Relaxed structures: V5Mo3

In V5Mo3, one Mo atom in 12 (site 2 of 2) was replaced by Nb, Hf or W. All runs used one cell of 32 atoms, in which the atoms and the lattice relaxed.

V5Mo3 (P4/mmm), relaxed in r2SCAN+D3(BJ):
{"group": "P4/mmm", "cell": {"a": 3.025, "c": 12.062}, "sites": [["Mo", "1b", 0, 0, 0.5], ["Mo", "2h", 0.5, 0.5, 0.1272], ["V", "1a", 0, 0, 0], ["V", "2g", 0, 0, 0.2506], ["V", "2h", 0.5, 0.5, 0.3757]]}

V5Mo3 (P4/mmm), relaxed in HSE06:
{"group": "P4/mmm", "cell": {"a": 3.026, "c": 12.062}, "sites": [["Mo", "1b", 0, 0, 0.5], ["Mo", "2h", 0.5, 0.5, 0.1272], ["V", "1a", 0, 0, 0], ["V", "2g", 0, 0, 0.2505], ["V", "2h", 0.5, 0.5, 0.376]]}

V5Mo3 (P4/mmm), relaxed in HSEsol:
{"group": "P4/mmm", "cell": {"a": 3.002, "c": 11.984}, "sites": [["Mo", "1b", 0, 0, 0.5], ["Mo", "2h", 0.5, 0.5, 0.1272], ["V", "1a", 0, 0, 0], ["V", "2g", 0, 0, 0.2508], ["V", "2h", 0.5, 0.5, 0.3758]]}

Nb substituting for Mo (site 2 of 2) in V5Mo3 (P4/mmm), 1 in 12, relaxed in r2SCAN:
{"group": "I4mm", "cell": {"a": 6.097, "c": 24.301}, "sites": [["Mo", "2a", 0, 0, 0.1862], ["Mo", "2a", 0, 0, 0.6862], ["Mo", "2a", 0, 0, 0.8136], ["Mo", "4b", 0, 0.5, 0.1861], ["Mo", "4b", 0, 0.5, 0.3137], ["Mo", "8c", 0.2498, 0.2498, 0.5002], ["Nb", "2a", 0, 0, 0.3136], ["V", "2a", 0, 0, 0.0622], ["V", "2a", 0, 0, 0.438], ["V", "2a", 0, 0, 0.5618], ["V", "2a", 0, 0, 0.9383], ["V", "4b", 0, 0.5, 0.0619], ["V", "4b", 0, 0.5, 0.4383], ["V", "8c", 0.2466, 0.2466, 0.876], ["V", "8c", 0.2476, 0.2476, 0.7491], ["V", "8c", 0.2497, 0.2497, 0.1247]]}

Nb substituting for Mo (site 2 of 2) in V5Mo3 (P4/mmm), 1 in 12, relaxed in PBEsol:
{"group": "I4mm", "cell": {"a": 6.05, "c": 24.138}, "sites": [["Mo", "2a", 0, 0, 0.1861], ["Mo", "2a", 0, 0, 0.6863], ["Mo", "2a", 0, 0, 0.8136], ["Mo", "4b", 0, 0.5, 0.1861], ["Mo", "4b", 0, 0.5, 0.3136], ["Mo", "8c", 0.2498, 0.2498, 0.5002], ["Nb", "2a", 0, 0, 0.3136], ["V", "2a", 0, 0, 0.0624], ["V", "2a", 0, 0, 0.438], ["V", "2a", 0, 0, 0.5621], ["V", "2a", 0, 0, 0.938], ["V", "4b", 0, 0.5, 0.0622], ["V", "4b", 0, 0.5, 0.4381], ["V", "8c", 0.2471, 0.2471, 0.8761], ["V", "8c", 0.2479, 0.2479, 0.7492], ["V", "8c", 0.2498, 0.2498, 0.1245]]}

Nb substituting for Mo (site 2 of 2) in V5Mo3 (P4/mmm), 1 in 12, relaxed in r2SCAN+D3(BJ):
{"group": "I4mm", "cell": {"a": 6.061, "c": 24.167}, "sites": [["Mo", "2a", 0, 0, 0.1862], ["Mo", "2a", 0, 0, 0.6862], ["Mo", "2a", 0, 0, 0.8136], ["Mo", "4b", 0, 0.5, 0.1861], ["Mo", "4b", 0, 0.5, 0.3137], ["Mo", "8c", 0.2498, 0.2498, 0.5002], ["Nb", "2a", 0, 0, 0.3136], ["V", "2a", 0, 0, 0.0623], ["V", "2a", 0, 0, 0.4379], ["V", "2a", 0, 0, 0.5619], ["V", "2a", 0, 0, 0.9382], ["V", "4b", 0, 0.5, 0.0621], ["V", "4b", 0, 0.5, 0.4382], ["V", "8c", 0.2468, 0.2468, 0.8761], ["V", "8c", 0.2477, 0.2477, 0.7492], ["V", "8c", 0.2498, 0.2498, 0.1245]]}

Nb substituting for Mo (site 2 of 2) in V5Mo3 (P4/mmm), 1 in 12, relaxed in HSE06:
{"group": "I4mm", "cell": {"a": 6.062, "c": 24.185}, "sites": [["Mo", "2a", 0, 0, 0.1863], ["Mo", "2a", 0, 0, 0.6865], ["Mo", "2a", 0, 0, 0.8137], ["Mo", "4b", 0, 0.5, 0.186], ["Mo", "4b", 0, 0.5, 0.3137], ["Mo", "8c", 0.2496, 0.2496, 0.5002], ["Nb", "2a", 0, 0, 0.3135], ["V", "2a", 0, 0, 0.0624], ["V", "2a", 0, 0, 0.4377], ["V", "2a", 0, 0, 0.5616], ["V", "2a", 0, 0, 0.9383], ["V", "4b", 0, 0.5, 0.0619], ["V", "4b", 0, 0.5, 0.4384], ["V", "8c", 0.2463, 0.2463, 0.8762], ["V", "8c", 0.2474, 0.2474, 0.7491], ["V", "8c", 0.2495, 0.2495, 0.1246]]}

Nb substituting for Mo (site 2 of 2) in V5Mo3 (P4/mmm), 1 in 12, relaxed in HSEsol:
{"group": "I4mm", "cell": {"a": 6.014, "c": 24.019}, "sites": [["Mo", "2a", 0, 0, 0.1862], ["Mo", "2a", 0, 0, 0.6865], ["Mo", "2a", 0, 0, 0.8137], ["Mo", "4b", 0, 0.5, 0.1861], ["Mo", "4b", 0, 0.5, 0.3137], ["Mo", "8c", 0.2496, 0.2496, 0.5002], ["Nb", "2a", 0, 0, 0.3135], ["V", "2a", 0, 0, 0.0625], ["V", "2a", 0, 0, 0.4376], ["V", "2a", 0, 0, 0.5618], ["V", "2a", 0, 0, 0.9381], ["V", "4b", 0, 0.5, 0.0621], ["V", "4b", 0, 0.5, 0.4382], ["V", "8c", 0.2465, 0.2465, 0.8763], ["V", "8c", 0.2475, 0.2475, 0.7491], ["V", "8c", 0.2496, 0.2496, 0.1244]]}

Hf substituting for Mo (site 2 of 2) in V5Mo3 (P4/mmm), 1 in 12, relaxed in r2SCAN:
{"group": "I4mm", "cell": {"a": 6.11, "c": 24.367}, "sites": [["Hf", "2a", 0, 0, 0.3136], ["Mo", "2a", 0, 0, 0.1868], ["Mo", "2a", 0, 0, 0.6857], ["Mo", "2a", 0, 0, 0.8136], ["Mo", "4b", 0, 0.5, 0.1856], ["Mo", "4b", 0, 0.5, 0.3136], ["Mo", "8c", 0.2493, 0.2493, 0.5005], ["V", "2a", 0, 0, 0.0628], ["V", "2a", 0, 0, 0.4374], ["V", "2a", 0, 0, 0.5612], ["V", "2a", 0, 0, 0.9391], ["V", "4b", 0, 0.5, 0.062], ["V", "4b", 0, 0.5, 0.4388], ["V", "8c", 0.2421, 0.2421, 0.877], ["V", "8c", 0.2444, 0.2444, 0.748], ["V", "8c", 0.249, 0.249, 0.1245]]}

Hf substituting for Mo (site 2 of 2) in V5Mo3 (P4/mmm), 1 in 12, relaxed in PBEsol:
{"group": "I4mm", "cell": {"a": 6.062, "c": 24.197}, "sites": [["Hf", "2a", 0, 0, 0.3136], ["Mo", "2a", 0, 0, 0.1865], ["Mo", "2a", 0, 0, 0.6858], ["Mo", "2a", 0, 0, 0.8135], ["Mo", "4b", 0, 0.5, 0.1857], ["Mo", "4b", 0, 0.5, 0.3137], ["Mo", "8c", 0.2494, 0.2494, 0.5005], ["V", "2a", 0, 0, 0.0628], ["V", "2a", 0, 0, 0.4376], ["V", "2a", 0, 0, 0.5616], ["V", "2a", 0, 0, 0.9385], ["V", "4b", 0, 0.5, 0.0622], ["V", "4b", 0, 0.5, 0.4385], ["V", "8c", 0.2429, 0.2429, 0.8771], ["V", "8c", 0.2448, 0.2448, 0.7481], ["V", "8c", 0.2492, 0.2492, 0.1242]]}

Hf substituting for Mo (site 2 of 2) in V5Mo3 (P4/mmm), 1 in 12, relaxed in r2SCAN+D3(BJ):
{"group": "I4mm", "cell": {"a": 6.073, "c": 24.236}, "sites": [["Hf", "2a", 0, 0, 0.3136], ["Mo", "2a", 0, 0, 0.1867], ["Mo", "2a", 0, 0, 0.6857], ["Mo", "2a", 0, 0, 0.8136], ["Mo", "4b", 0, 0.5, 0.1857], ["Mo", "4b", 0, 0.5, 0.3136], ["Mo", "8c", 0.2494, 0.2494, 0.5005], ["V", "2a", 0, 0, 0.0628], ["V", "2a", 0, 0, 0.4373], ["V", "2a", 0, 0, 0.5614], ["V", "2a", 0, 0, 0.9389], ["V", "4b", 0, 0.5, 0.0621], ["V", "4b", 0, 0.5, 0.4386], ["V", "8c", 0.2426, 0.2426, 0.8771], ["V", "8c", 0.2446, 0.2446, 0.7481], ["V", "8c", 0.2491, 0.2491, 0.1243]]}

Hf substituting for Mo (site 2 of 2) in V5Mo3 (P4/mmm), 1 in 12, relaxed in HSE06:
{"group": "I4mm", "cell": {"a": 6.07, "c": 24.326}, "sites": [["Hf", "2a", 0, 0, 0.3135], ["Mo", "2a", 0, 0, 0.1873], ["Mo", "2a", 0, 0, 0.6858], ["Mo", "2a", 0, 0, 0.8139], ["Mo", "4b", 0, 0.5, 0.1855], ["Mo", "4b", 0, 0.5, 0.3134], ["Mo", "8c", 0.249, 0.249, 0.5005], ["V", "2a", 0, 0, 0.0634], ["V", "2a", 0, 0, 0.4364], ["V", "2a", 0, 0, 0.5606], ["V", "2a", 0, 0, 0.9396], ["V", "4b", 0, 0.5, 0.0621], ["V", "4b", 0, 0.5, 0.439], ["V", "8c", 0.241, 0.241, 0.8774], ["V", "8c", 0.2439, 0.2439, 0.7477], ["V", "8c", 0.2485, 0.2485, 0.1243]]}

Hf substituting for Mo (site 2 of 2) in V5Mo3 (P4/mmm), 1 in 12, relaxed in HSEsol:
{"group": "I4mm", "cell": {"a": 6.019, "c": 24.16}, "sites": [["Hf", "2a", 0, 0, 0.3136], ["Mo", "2a", 0, 0, 0.1872], ["Mo", "2a", 0, 0, 0.6859], ["Mo", "2a", 0, 0, 0.8137], ["Mo", "4b", 0, 0.5, 0.1856], ["Mo", "4b", 0, 0.5, 0.3135], ["Mo", "8c", 0.2491, 0.2491, 0.5005], ["V", "2a", 0, 0, 0.0634], ["V", "2a", 0, 0, 0.4365], ["V", "2a", 0, 0, 0.5608], ["V", "2a", 0, 0, 0.9392], ["V", "4b", 0, 0.5, 0.0622], ["V", "4b", 0, 0.5, 0.4388], ["V", "8c", 0.2417, 0.2417, 0.8775], ["V", "8c", 0.2443, 0.2443, 0.7478], ["V", "8c", 0.2486, 0.2486, 0.1242]]}

W substituting for Mo (site 2 of 2) in V5Mo3 (P4/mmm), 1 in 12, relaxed in r2SCAN:
{"group": "I4mm", "cell": {"a": 6.088, "c": 24.256}, "sites": [["Mo", "2a", 0, 0, 0.1867], ["Mo", "2a", 0, 0, 0.6863], ["Mo", "2a", 0, 0, 0.8137], ["Mo", "4b", 0, 0.5, 0.1862], ["Mo", "4b", 0, 0.5, 0.3136], ["Mo", "8c", 0.2499, 0.2499, 0.5], ["V", "2a", 0, 0, 0.0621], ["V", "2a", 0, 0, 0.4374], ["V", "2a", 0, 0, 0.5618], ["V", "2a", 0, 0, 0.9382], ["V", "4b", 0, 0.5, 0.062], ["V", "4b", 0, 0.5, 0.4382], ["V", "8c", 0.2494, 0.2494, 0.8753], ["V", "8c", 0.2495, 0.2495, 0.7499], ["V", "8c", 0.2498, 0.2498, 0.1248], ["W", "2a", 0, 0, 0.3135]]}

W substituting for Mo (site 2 of 2) in V5Mo3 (P4/mmm), 1 in 12, relaxed in PBEsol:
{"group": "I4mm", "cell": {"a": 6.042, "c": 24.102}, "sites": [["Mo", "2a", 0, 0, 0.1867], ["Mo", "2a", 0, 0, 0.6863], ["Mo", "2a", 0, 0, 0.8136], ["Mo", "4b", 0, 0.5, 0.1863], ["Mo", "4b", 0, 0.5, 0.3136], ["Mo", "8c", 0.2499, 0.2499, 0.5], ["V", "2a", 0, 0, 0.0623], ["V", "2a", 0, 0, 0.4373], ["V", "2a", 0, 0, 0.5621], ["V", "2a", 0, 0, 0.9379], ["V", "4b", 0, 0.5, 0.0622], ["V", "4b", 0, 0.5, 0.438], ["V", "8c", 0.2494, 0.2494, 0.8755], ["V", "8c", 0.2495, 0.2495, 0.7499], ["V", "8c", 0.2498, 0.2498, 0.1246], ["W", "2a", 0, 0, 0.3135]]}

W substituting for Mo (site 2 of 2) in V5Mo3 (P4/mmm), 1 in 12, relaxed in r2SCAN+D3(BJ):
{"group": "I4mm", "cell": {"a": 6.052, "c": 24.126}, "sites": [["Mo", "2a", 0, 0, 0.1867], ["Mo", "2a", 0, 0, 0.6863], ["Mo", "2a", 0, 0, 0.8136], ["Mo", "4b", 0, 0.5, 0.1862], ["Mo", "4b", 0, 0.5, 0.3136], ["Mo", "8c", 0.2499, 0.2499, 0.5], ["V", "2a", 0, 0, 0.0623], ["V", "2a", 0, 0, 0.4373], ["V", "2a", 0, 0, 0.562], ["V", "2a", 0, 0, 0.9381], ["V", "4b", 0, 0.5, 0.0621], ["V", "4b", 0, 0.5, 0.4381], ["V", "8c", 0.2493, 0.2493, 0.8755], ["V", "8c", 0.2495, 0.2495, 0.7499], ["V", "8c", 0.2498, 0.2498, 0.1247], ["W", "2a", 0, 0, 0.3135]]}

W substituting for Mo (site 2 of 2) in V5Mo3 (P4/mmm), 1 in 12, relaxed in HSE06:
{"group": "I4mm", "cell": {"a": 6.056, "c": 24.124}, "sites": [["Mo", "2a", 0, 0, 0.1868], ["Mo", "2a", 0, 0, 0.6864], ["Mo", "2a", 0, 0, 0.8137], ["Mo", "4b", 0, 0.5, 0.1862], ["Mo", "4b", 0, 0.5, 0.3136], ["Mo", "8c", 0.2499, 0.2499, 0.5], ["V", "2a", 0, 0, 0.0622], ["V", "2a", 0, 0, 0.4373], ["V", "2a", 0, 0, 0.5617], ["V", "2a", 0, 0, 0.9382], ["V", "4b", 0, 0.5, 0.062], ["V", "4b", 0, 0.5, 0.4383], ["V", "8c", 0.2491, 0.2491, 0.8755], ["V", "8c", 0.2493, 0.2493, 0.7498], ["V", "8c", 0.2497, 0.2497, 0.1247], ["W", "2a", 0, 0, 0.3136]]}

W substituting for Mo (site 2 of 2) in V5Mo3 (P4/mmm), 1 in 12, relaxed in HSEsol:
{"group": "I4mm", "cell": {"a": 6.008, "c": 23.967}, "sites": [["Mo", "2a", 0, 0, 0.1868], ["Mo", "2a", 0, 0, 0.6864], ["Mo", "2a", 0, 0, 0.8136], ["Mo", "4b", 0, 0.5, 0.1862], ["Mo", "4b", 0, 0.5, 0.3136], ["Mo", "8c", 0.2499, 0.2499, 0.5], ["V", "2a", 0, 0, 0.0623], ["V", "2a", 0, 0, 0.4372], ["V", "2a", 0, 0, 0.5619], ["V", "2a", 0, 0, 0.938], ["V", "4b", 0, 0.5, 0.0621], ["V", "4b", 0, 0.5, 0.4381], ["V", "8c", 0.2491, 0.2491, 0.8756], ["V", "8c", 0.2493, 0.2493, 0.7498], ["V", "8c", 0.2497, 0.2497, 0.1246], ["W", "2a", 0, 0, 0.3136]]}
